Relaxed structures: InBP2

Films of InBP2 with (11-20) faces were cut to different thicknesses. Each has the bulk's composition, and bare surfaces. Indices refer to the conventional cell of the ordered crystal (P3m1). The in-plane lattice was held at the bulk's, and all atoms relaxed.

The (11-20) surface of InBP2 (P3m1), 3.6 Å film, relaxed in r2SCAN:
16
Lattice="12.628 0 0 0 6.3169 0 0 0 14.8018" pbc="T T F"
P 7.292 3.141 5.91
P 10.903 5.263 6.159
In 9.611 3.296 6.871
P 3.617 5.057 6.975
P 0.858 3.482 7.14
B 12.565 5.127 7.09
In 6.1 4.871 7.247
B 2.723 3.455 7.31
B 2.723 0.296 7.492
In 6.1 1.712 7.555
P 0.858 0.323 7.662
B 12.565 1.968 7.712
P 3.617 1.899 7.826
In 9.611 0.137 7.931
P 10.903 2.104 8.643
P 7.292 6.299 8.892

The (11-20) surface of InBP2 (P3m1), 3.6 Å film, relaxed in PBEsol:
16
Lattice="12.5978 0 0 0 6.2413 0 0 0 14.8018" pbc="T T F"
P 7.28 3.097 5.898
P 10.879 5.206 6.137
In 9.585 3.254 6.883
P 3.608 5.001 6.923
P 0.856 3.435 7.102
B 12.529 5.071 7.079
In 6.085 4.814 7.243
B 2.718 3.408 7.296
B 2.718 0.288 7.506
In 6.085 1.693 7.559
P 0.856 0.314 7.699
B 12.529 1.95 7.723
In 9.585 0.133 7.919
P 3.608 1.88 7.879
P 10.879 2.086 8.665
P 7.28 6.218 8.904

The (11-20) surface of InBP2 (P3m1), 5.4 Å film, relaxed in r2SCAN:
24
Lattice="12.628 0 0 0 6.3169 0 0 0 16.6035" pbc="T T F"
P 7.155 2.881 5.903
P 11.046 5.42 6.168
In 9.56 3.451 6.432
In 5.893 4.939 6.532
P 3.386 5.257 6.6
P 0.928 3.357 7.159
B 2.845 3.504 7.262
B 12.54 5.014 7.328
B 2.935 0.024 8.302
P 0.899 0.103 8.302
B 0.075 1.932 8.302
P 3.692 2.065 8.302
P 10.729 2.123 8.302
In 6.369 2.212 8.302
In 9.764 6.144 8.302
P 7.208 6.19 8.302
B 2.845 3.504 9.342
B 12.54 5.014 9.275
P 0.928 3.357 9.444
P 3.386 5.257 10.003
In 5.893 4.939 10.072
In 9.56 3.451 10.171
P 11.046 5.42 10.436
P 7.155 2.881 10.701

The (11-20) surface of InBP2 (P3m1), 5.4 Å film, relaxed in PBEsol:
24
Lattice="12.5978 0 0 0 6.2413 0 0 0 16.6035" pbc="T T F"
P 7.135 2.834 5.907
P 11.029 5.371 6.17
In 9.528 3.419 6.449
In 5.87 4.883 6.549
P 3.366 5.202 6.607
P 0.926 3.303 7.15
B 2.839 3.454 7.275
B 12.511 4.95 7.333
B 2.934 0.031 8.302
P 0.908 0.1 8.302
B 0.08 1.903 8.302
P 3.689 2.016 8.302
P 10.715 2.105 8.302
In 6.346 2.208 8.302
P 7.2 6.123 8.302
In 9.742 6.06 8.302
B 2.839 3.454 9.329
B 12.511 4.95 9.271
P 0.926 3.303 9.453
P 3.366 5.202 9.997
In 5.87 4.883 10.054
In 9.528 3.419 10.154
P 11.029 5.371 10.433
P 7.135 2.834 10.697

The (11-20) surface of InBP2 (P3m1), 7.2 Å film, relaxed in r2SCAN:
32
Lattice="12.628 0 0 0 6.3169 0 0 0 18.4052" pbc="T T F"
P 7.159 2.947 5.714
P 11.09 5.399 6.041
In 9.587 3.418 6.344
In 5.904 4.908 6.587
P 3.413 5.205 6.766
P 0.894 3.3 6.964
B 0.033 5.054 7.055
B 2.721 3.474 7.281
In 6.195 2.147 8.012
In 9.768 6.262 8.041
P 10.764 2.194 8.231
P 7.237 6.219 8.228
P 0.801 0.029 8.348
P 3.544 2.081 8.348
B 2.856 0 8.38
B 0.116 2.107 8.377
B 2.856 3.159 10.026
B 0.116 5.266 10.028
P 0.801 3.187 10.057
P 3.544 5.24 10.057
P 7.237 3.06 10.178
P 10.764 5.353 10.175
In 9.768 3.103 10.364
In 6.195 5.305 10.393
B 2.721 0.316 11.124
B 0.033 1.896 11.35
P 0.894 0.142 11.442
P 3.413 2.047 11.639
In 5.904 1.75 11.818
In 9.587 0.26 12.061
P 11.09 2.24 12.364
P 7.159 6.106 12.692

The (11-20) surface of InBP2 (P3m1), 7.2 Å film, relaxed in PBEsol:
32
Lattice="12.5978 0 0 0 6.2413 0 0 0 18.4052" pbc="T T F"
P 7.14 2.901 5.715
P 11.076 5.34 6.037
In 9.557 3.378 6.365
In 5.879 4.848 6.606
P 3.392 5.158 6.784
P 0.892 3.261 6.994
B 0.034 5.005 7.073
B 2.718 3.433 7.31
In 6.174 2.128 8.015
In 9.743 6.169 8.036
P 10.747 2.166 8.243
P 7.225 6.138 8.24
P 0.802 0.041 8.363
B 2.851 0.019 8.401
P 3.536 2.044 8.367
B 0.12 2.062 8.394
B 2.851 3.14 10.004
P 0.802 3.161 10.042
B 0.12 5.183 10.011
P 3.536 5.164 10.038
P 7.225 3.018 10.166
P 10.747 5.287 10.162
In 9.743 3.049 10.369
In 6.174 5.249 10.39
B 2.718 0.312 11.095
B 0.034 1.884 11.332
P 0.892 0.141 11.412
P 3.392 2.038 11.621
In 5.879 1.727 11.8
In 9.557 0.258 12.041
P 11.076 2.219 12.368
P 7.14 6.021 12.69

The (11-20) surface of InBP2 (P3m1), 9.0 Å film, relaxed in r2SCAN:
40
Lattice="12.628 0 0 0 6.3169 0 0 0 20.207" pbc="T T F"
P 7.161 2.94 5.648
P 11.156 5.41 6.016
In 9.616 3.435 6.238
In 5.872 4.9 6.464
P 3.389 5.205 6.814
P 0.917 3.284 7.007
B 0.044 5.037 7.093
B 2.721 3.474 7.361
In 6.164 2.145 7.957
P 7.261 6.237 8.022
In 9.8 6.273 7.993
P 10.784 2.198 8.12
P 0.798 0.022 8.439
B 0.133 2.12 8.433
P 3.541 2.055 8.428
B 2.839 6.302 8.451
P 0.778 3.102 10.104
B 2.866 3.121 10.104
P 7.102 3.09 10.104
In 9.602 3.133 10.104
B 0.129 5.271 10.104
P 3.472 5.322 10.104
P 10.776 5.334 10.104
In 6.09 5.369 10.104
P 0.798 0.022 11.768
B 0.133 2.12 11.774
P 3.541 2.055 11.779
B 2.839 6.302 11.756
P 10.784 2.198 12.087
P 7.261 6.237 12.185
In 9.8 6.273 12.214
In 6.164 2.145 12.25
B 2.721 3.474 12.846
B 0.044 5.037 13.114
P 0.917 3.284 13.2
P 3.389 5.205 13.393
In 5.872 4.9 13.743
In 9.616 3.435 13.969
P 11.156 5.41 14.191
P 7.161 2.94 14.559

The (11-20) surface of InBP2 (P3m1), 9.0 Å film, relaxed in PBEsol:
40
Lattice="12.5978 0 0 0 6.2413 0 0 0 20.207" pbc="T T F"
P 7.142 2.887 5.657
P 11.138 5.353 6.022
In 9.587 3.392 6.26
In 5.845 4.838 6.48
P 3.364 5.162 6.829
P 0.916 3.248 7.033
B 0.048 4.991 7.111
B 2.718 3.437 7.395
In 6.141 2.122 7.965
P 7.249 6.15 8.033
In 9.777 6.178 8.002
P 10.771 2.17 8.13
P 0.797 0.035 8.453
B 2.833 0.001 8.466
P 3.532 2.022 8.451
B 0.139 2.081 8.452
P 7.081 3.048 10.104
P 0.781 3.079 10.104
B 2.863 3.11 10.104
In 9.57 3.079 10.104
B 0.146 5.19 10.104
P 3.45 5.25 10.104
In 6.057 5.314 10.104
P 10.771 5.262 10.104
B 2.833 0.001 11.741
P 0.797 0.035 11.754
P 3.532 2.022 11.756
B 0.139 2.081 11.755
P 10.771 2.17 12.077
In 6.141 2.122 12.242
P 7.249 6.15 12.174
In 9.777 6.178 12.205
B 2.718 3.437 12.812
B 0.048 4.991 13.096
P 0.916 3.248 13.174
P 3.364 5.162 13.378
In 5.845 4.838 13.727
In 9.587 3.392 13.947
P 11.138 5.353 14.185
P 7.142 2.887 14.55
